Computed properties of Li6Cl5I (Cmmm)

This crystal was built from Na6Cl5I (Cmmm; itself made from NaCl by substitution) by replacing Na by Li.

PBEsol: plane-wave DFT (VASP), gave the structure
PET-OMat-S: machine-learned potential, relaxed for itself

Computing times, on virtual CPUs of a shared server
Method | k-points | One run
PBEsol (VASP) | 4×4×4 | 3.4 min on 1 CPU
PET-OMat-S | n/a | under 1 s on 1 CPU
One run is the wall time to compute the 12-atom cell from scratch, at fixed geometry with those k-points, plus any analysis of its bands, orbitals and charges, which differs between methods.

A machine-learned potential finds that this structure, once disturbed, distorts and gains at least 8 meV per atom. Spin-orbit coupling is left out of the properties listed below, though the crystal holds I. The formation energy's elemental references include the I2 molecule.

Property | Method and value
Band gap (eV) | PBEsol gives 5.41
Formation energy (eV/atom) | PBEsol gives −1.750, PET-OMat-S gives −1.813
Volume per atom (Å³) | PBEsol gives 18.09, PET-OMat-S gives 19.04
Harmonic-mean electron mass (m_e) | PBEsol gives 0.432
Harmonic-mean hole mass (m_e) | PBEsol gives 0.97

In PBEsol the gap is indirect; the valence edge is mainly I p and Cl p; the conduction edge is mainly Cl s and Li s.

At 0 K, PET-OMat-S finds it unstable, with imaginary vibration at the zone centre (down to 100i cm⁻¹).

data_Li6Cl5I
_symmetry_space_group_name_H-M 'Cmmm'
_symmetry_Int_Tables_number 65
_cell_length_a 5.286
_cell_length_b 15.582
_cell_length_c 5.271
_cell_angle_alpha 90
_cell_angle_beta 90
_cell_angle_gamma 90
loop_
_atom_site_label
_atom_site_fract_x
_atom_site_fract_y
_atom_site_fract_z
Li1 0 0 0
Li2 0 0.3339 0
Li3 0 0.1805 0.5
Li4 0 0.5 0.5
Cl1 0 0.333 0.5
Cl2 0 0.5 0
Cl3 0 0.1712 0
I1 0 0 0.5